Relaxed structures from a DFT study of B on Mg's site in MgAl2O4 (Fd-3m)

They can include metastable forms and reference structures, such as a clean host or a free molecule. Learned potentials proposed many of the starting structures, and made any amorphous part.

A periodic cell (Al24BMg11O48, charge -1), relaxed in HSE06:
84
Lattice="-8.0847 -4.0424 4.0424 -4.0424 4.0424 8.0847 -4.0424 8.0847 -4.0424" pbc="T T T"
Al -4.017 6.052 -2.115
O -5.919 6.221 -1.986
O -9.908 3.908 -0.161
O -4.126 6.261 -0.236
O -5.94 8.008 -0.196
Al -2.124 1.998 0.005
Al -8.092 4.058 -0.042
Al -6.054 6.093 -0.049
O -4.026 1.928 0.097
O -6.161 4.189 0.057
O -7.937 5.978 0.059
B -12.056 4.596 0.539
Mg -7.111 0.973 1.032
Mg -7.077 9.117 0.963
O -6.152 5.98 1.848
O -4.043 0.102 1.921
O -10.192 1.901 1.898
O -2.236 1.912 1.893
O -7.948 4.178 1.868
Al -2.135 0.013 1.971
Al -4.124 2.021 2
Al -6.078 4.07 1.981
O -12.245 4.177 1.967
Al -8.117 6.079 1.975
Al -10.077 8.087 2.03
O -6.005 2.149 2.116
O -4.177 3.949 2.076
O -9.946 6.239 2.133
O -8.14 7.991 2.109
O -8.169 -0.202 2.215
Mg -9.099 3.087 2.972
Mg -5.043 7.084 2.987
Mg -5.137 -1.058 3.071
O -9.985 -0.148 3.947
O -4.182 2.133 3.887
O -5.967 3.948 3.888
O -8.144 6.168 3.926
O -9.956 7.997 3.943
Al -4.041 4.04 3.975
Al -12.116 4.127 3.962
Al -10.091 6.083 3.961
Al -8.036 8.041 4.021
Al -8.076 -0.006 4.109
O -7.998 1.928 4.14
Al -6.082 2.047 4.055
O -10.228 4.174 4.098
O -12.013 5.991 4.125
O -7.926 9.874 4.121
O -8.209 -2.043 4.152
O -6.19 0.138 4.164
O -6.103 8.168 4.178
Mg -11.145 1.039 4.983
Mg -11.118 9.122 4.997
Mg -7.064 5.032 5.058
O -3.929 4.114 5.808
O -12.031 4.157 5.881
O -10.219 5.942 5.898
O -7.972 0.155 5.974
O -6.161 1.957 5.971
Al -10.137 4.042 6.008
Al -12.114 6.077 6.028
O -7.938 8.172 5.968
Al -8.083 2.047 6.059
O -10.027 2.136 6.128
O -8.249 3.943 6.145
O -14.016 6.153 6.131
O -12.203 7.977 6.116
Al -14.15 8.065 6.065
O -5.931 6.131 6.216
Mg -9.093 -1.041 6.999
Mg -9.142 7.078 7.019
Mg -4.943 3.138 7.18
O -10.065 3.919 7.942
O -12.193 6.146 7.941
Al -10.141 1.994 8.044
O -8.256 2.135 7.958
O -10.207 0.098 8.136
Al -8.201 4.042 8.07
Al -14.122 6.096 8.058
O -12.033 1.914 8.162
O -6.384 4.146 8.175
O -10.248 1.885 9.975
Al -12.128 1.931 10.105
Al -14.126 4.023 10.108

A periodic cell (Al24BMg11O48, net moment 1 μB), relaxed in HSE06:
84
Lattice="-8.0847 -4.0424 4.0424 -4.0424 4.0424 8.0847 -4.0424 8.0847 -4.0424" pbc="T T T"
Al -4.012 6.048 -2.049
O -5.916 6.198 -1.928
O -4.107 6.248 -0.169
O -5.885 8.017 -0.181
Al -2.028 1.954 0.016
O -10.268 4.023 -0.005
Al -8.091 4.104 0.038
Al -6.045 6.092 -0.015
O -3.95 1.904 0.111
O -6.172 4.182 0.089
O -7.955 5.985 0.1
B -11.639 4.514 0.487
Mg -7.119 1.009 1.032
Mg -7.056 9.108 0.986
O -3.969 0.092 1.923
O -10.189 1.879 1.938
O -2.149 1.884 1.896
O -12.133 4.022 1.859
O -7.966 4.185 1.906
O -6.16 5.976 1.878
Al -2.045 -0.002 1.972
Al -4.067 2.007 2.007
Al -6.061 4.06 2.004
Al -8.119 6.094 2.025
Al -10.08 8.073 2.048
Al -10.074 -0.038 2.055
O -5.973 2.143 2.117
O -4.151 3.936 2.09
O -8.143 8.002 2.149
O -8.15 -0.192 2.211
O -9.953 6.231 2.175
Mg -9.112 3.086 3.017
Mg -5.05 7.068 3.024
Mg -5.109 -1.036 3.055
O -4.152 2.127 3.9
O -5.952 3.943 3.903
O -8.093 -2.211 4.034
O -9.917 -0.192 3.978
Al -4.037 4.034 3.991
Al -12.091 4.104 4.039
Al -10.103 6.094 4.009
O -8.159 6.175 3.969
O -9.98 8.002 3.985
Al -8.036 0.017 4.092
O -7.98 1.932 4.148
Al -6.059 2.038 4.05
Al -8.063 8.048 4.065
O -6.168 0.134 4.169
O -10.222 4.186 4.163
O -12.028 5.985 4.174
O -6.122 8.171 4.199
O -7.96 9.9 4.168
Mg -11.096 1.009 5.009
Mg -7.054 5.033 5.074
Mg -11.141 9.108 5.072
O -3.947 4.116 5.856
O -7.958 0.134 5.96
O -6.164 1.934 5.964
O -12.038 4.183 5.957
O -10.25 5.975 5.968
O -7.929 8.171 6.006
Al -8.078 2.038 6.068
Al -10.123 4.06 6.067
Al -12.143 6.093 6.084
O -10.01 2.143 6.155
O -8.225 3.943 6.175
O -5.91 6.13 6.218
O -14.057 6.198 6.212
O -12.309 8.018 6.242
Mg -9.072 -1.037 7.019
Mg -4.998 3.053 7.13
Mg -9.105 7.068 7.077
O -8.228 2.127 7.975
O -10.038 3.936 7.977
O -12.298 6.248 8.022
Al -10.121 2.007 8.06
Al -8.137 4.034 8.091
Al -14.177 6.047 8.115
O -10.204 0.091 8.159
O -12.017 1.905 8.178
O -6.272 4.116 8.181
O -10.231 1.884 9.978
Al -10.156 -0.002 10.081
Al -12.112 1.954 10.101

A periodic cell (Al24BMg11O48, charge +1), relaxed in DD-RSH-CAM:
84
Lattice="-8.0847 -4.0424 4.0424 -4.0424 4.0424 8.0847 -4.0424 8.0847 -4.0424" pbc="T T T"
Al -3.994 6.034 -2.063
O -5.879 6.213 -1.925
O -4.078 6.275 -0.181
O -5.841 8.023 -0.188
Al -2.021 1.937 0.011
O -10.404 4.006 -0.01
Al -7.946 4.093 0.021
Al -6.009 6.105 -0.018
O -3.916 1.885 0.111
O -6.105 4.189 0.089
O -7.921 5.968 0.089
B -11.493 4.636 0.616
Mg -7.094 1.007 1.033
Mg -7.037 9.111 0.99
O -12.119 4.007 1.705
O -3.935 0.089 1.911
O -10.187 1.88 1.922
O -2.125 1.869 1.881
O -7.935 4.191 1.877
O -6.132 5.976 1.867
Al -10.066 -0.047 2.042
Al -2.038 -0.003 1.962
Al -4.044 2.005 2.005
Al -6.024 4.066 2.016
Al -8.099 6.09 2.011
Al -10.093 8.058 2.015
O -5.944 2.148 2.115
O -4.127 3.928 2.102
O -8.152 7.992 2.131
O -8.143 -0.203 2.217
O -9.942 6.222 2.167
Mg -5.088 -1.038 3.045
Mg -9.114 3.115 2.994
Mg -5.041 7.053 3.048
O -4.142 2.122 3.896
O -5.926 3.939 3.901
O -8.095 -2.383 4.014
O -9.891 -0.202 3.965
Al -6.043 2.041 4.03
Al -4.02 4.022 4.002
Al -10.097 6.09 4.009
O -8.158 6.183 3.951
O -9.977 7.992 3.957
Al -8.065 8.055 4.043
Al -8.05 0.137 4.057
O -6.189 0.13 4.141
O -7.977 1.967 4.132
O -7.961 9.922 4.148
Al -12.087 4.093 4.163
O -10.231 4.19 4.174
O -12.02 5.969 4.187
O -6.124 8.178 4.194
Mg -11.075 1.007 5.015
Mg -7.046 5.036 5.062
Mg -11.118 9.11 5.071
O -7.968 0.131 5.918
O -6.183 1.905 5.925
O -3.939 4.095 5.883
O -12.019 4.189 6.004
O -10.242 5.976 5.976
O -7.915 8.178 5.984
Al -8.078 2.041 6.066
Al -10.092 4.066 6.085
Al -12.126 6.104 6.099
O -9.994 2.149 6.164
O -8.206 3.939 6.182
O -5.884 6.126 6.224
O -14.034 6.213 6.23
O -12.297 8.023 6.267
Mg -9.063 -1.037 7.021
Mg -5.053 2.978 7.055
Mg -9.06 7.053 7.068
O -8.212 2.123 7.967
O -10.007 3.928 7.981
O -12.29 6.274 8.03
Al -10.103 2.005 8.064
Al -8.107 4.022 8.088
Al -14.172 6.034 8.115
O -10.197 0.089 8.174
O -11.997 1.885 8.192
O -6.225 4.095 8.169
O -10.227 1.868 9.983
Al -10.146 -0.004 10.071
Al -12.097 1.936 10.087

A periodic cell (Al24BMg11O48, charge -1), relaxed in DD-RSH-CAM:
84
Lattice="-8.0847 -4.0424 4.0424 -4.0424 4.0424 8.0847 -4.0424 8.0847 -4.0424" pbc="T T T"
Al -4.02 6.039 -2.115
O -5.92 6.225 -1.98
O -9.856 3.867 -0.199
O -4.128 6.27 -0.246
O -5.944 8.004 -0.192
Al -8.076 4.05 -0.051
Al -6.059 6.095 -0.051
Al -2.143 2.01 0.013
O -4.031 1.929 0.1
O -6.158 4.193 0.064
O -7.935 5.974 0.06
Mg -7.1 0.965 1.031
Mg -7.078 9.118 0.963
O -6.151 5.975 1.844
O -4.045 0.105 1.921
O -10.194 1.901 1.892
O -2.259 1.919 1.9
O -7.94 4.178 1.866
Al -2.152 0.02 1.983
Al -4.128 2.022 2.005
Al -6.078 4.069 1.988
O -12.301 4.201 1.957
Al -8.109 6.081 1.973
Al -10.075 8.088 2.031
O -6 2.148 2.121
O -4.185 3.949 2.087
O -8.137 7.992 2.113
O -8.174 -0.212 2.224
O -9.922 6.257 2.152
Mg -9.099 3.084 2.968
Mg -5.042 7.088 2.985
Mg -5.137 -1.06 3.072
O -9.993 -0.142 3.94
O -4.191 2.137 3.888
O -5.965 3.946 3.891
O -8.143 6.181 3.923
O -9.947 7.996 3.94
Al -4.042 4.037 3.982
Al -12.12 4.13 3.967
Al -10.087 6.084 3.964
Al -8.032 8.051 4.017
Al -8.085 -0.001 4.113
O -7.993 1.924 4.145
Al -6.084 2.046 4.056
O -10.23 4.175 4.093
O -12.009 5.981 4.122
O -7.917 9.877 4.129
O -8.269 -2.046 4.186
O -6.202 0.132 4.168
O -6.104 8.166 4.183
B -8.068 -3.462 4.6
Mg -11.147 1.042 4.988
Mg -11.11 9.121 4.993
Mg -7.066 5.038 5.055
O -3.923 4.123 5.807
O -12.018 4.157 5.876
O -10.215 5.935 5.891
O -7.975 0.155 5.968
O -6.168 1.947 5.962
Al -10.13 4.04 6.003
Al -12.107 6.074 6.022
O -7.936 8.175 5.963
Al -8.082 2.043 6.058
O -10.022 2.139 6.13
O -8.247 3.936 6.147
O -14.005 6.146 6.122
O -12.185 7.964 6.104
Al -14.136 8.059 6.061
O -5.931 6.134 6.22
Mg -9.095 -1.041 7.003
Mg -9.142 7.079 7.018
Mg -4.929 3.141 7.18
O -10.051 3.913 7.939
O -12.176 6.131 7.93
Al -10.135 1.994 8.043
O -8.253 2.138 7.952
O -10.211 0.108 8.133
Al -8.194 4.04 8.07
Al -14.107 6.089 8.054
O -12.025 1.914 8.159
O -6.386 4.159 8.189
O -10.254 1.878 9.978
Al -12.131 1.932 10.086
Al -14.129 4.024 10.107

A periodic cell (Al24BMg11O48, net moment 1 μB), relaxed in DD-RSH-CAM:
84
Lattice="-8.0847 -4.0424 4.0424 -4.0424 4.0424 8.0847 -4.0424 8.0847 -4.0424" pbc="T T T"
Al -3.997 6.045 -2.06
O -5.902 6.195 -1.926
O -4.092 6.253 -0.18
O -5.863 8.014 -0.191
Al -2.013 1.94 0.008
O -10.291 3.999 -0.028
Al -8.049 4.101 0.03
Al -6.029 6.092 -0.021
O -3.936 1.897 0.11
O -6.149 4.184 0.092
O -7.938 5.977 0.098
B -11.657 4.476 0.451
Mg -7.1 1.004 1.028
Mg -7.042 9.108 0.983
O -12.135 4 1.815
O -3.953 0.09 1.917
O -10.179 1.876 1.93
O -2.139 1.873 1.884
O -7.947 4.187 1.894
O -6.143 5.971 1.869
Al -10.062 -0.041 2.046
Al -2.032 -0.008 1.961
Al -4.052 2.001 2.001
Al -6.045 4.058 2.003
Al -8.1 6.095 2.021
Al -10.068 8.073 2.041
O -5.955 2.142 2.115
O -4.141 3.928 2.091
O -8.129 7.998 2.147
O -8.14 -0.202 2.211
O -9.917 6.251 2.191
Mg -9.105 3.089 3.004
Mg -5.036 7.066 3.023
Mg -5.098 -1.044 3.051
O -4.143 2.125 3.89
O -5.934 3.937 3.895
O -8.099 -2.263 4.009
O -9.897 -0.202 3.968
Al -6.045 2.037 4.043
Al -4.021 4.029 3.985
Al -10.087 6.094 4.008
O -8.144 6.185 3.965
O -9.961 7.998 3.979
Al -8.028 0.044 4.08
O -7.963 1.934 4.145
Al -12.078 4.1 4.06
Al -8.047 8.048 4.062
O -6.165 0.133 4.161
O -10.215 4.187 4.161
O -12.01 5.976 4.171
O -6.108 8.172 4.196
O -7.943 9.884 4.165
Mg -11.08 1.004 5.008
Mg -7.042 5.033 5.066
Mg -11.126 9.108 5.067
O -3.931 4.11 5.836
O -7.948 0.132 5.943
O -6.156 1.926 5.952
O -12.016 4.184 5.959
O -10.239 5.971 5.965
O -7.912 8.173 6.001
Al -8.065 2.037 6.064
Al -10.104 4.058 6.063
Al -12.129 6.092 6.08
O -9.993 2.142 6.154
O -8.213 3.937 6.174
O -5.895 6.131 6.213
O -14.034 6.195 6.207
O -12.3 8.013 6.246
Mg -9.057 -1.045 7.01
Mg -4.989 3.045 7.12
Mg -9.084 7.066 7.072
O -8.218 2.125 7.966
O -10.017 3.928 7.968
O -12.289 6.254 8.016
Al -10.107 2.001 8.056
Al -8.124 4.029 8.087
Al -14.169 6.044 8.111
O -10.191 0.09 8.154
O -11.998 1.898 8.172
O -6.272 4.11 8.178
O -10.223 1.873 9.969
Al -10.148 -0.008 10.076
Al -12.099 1.94 10.095
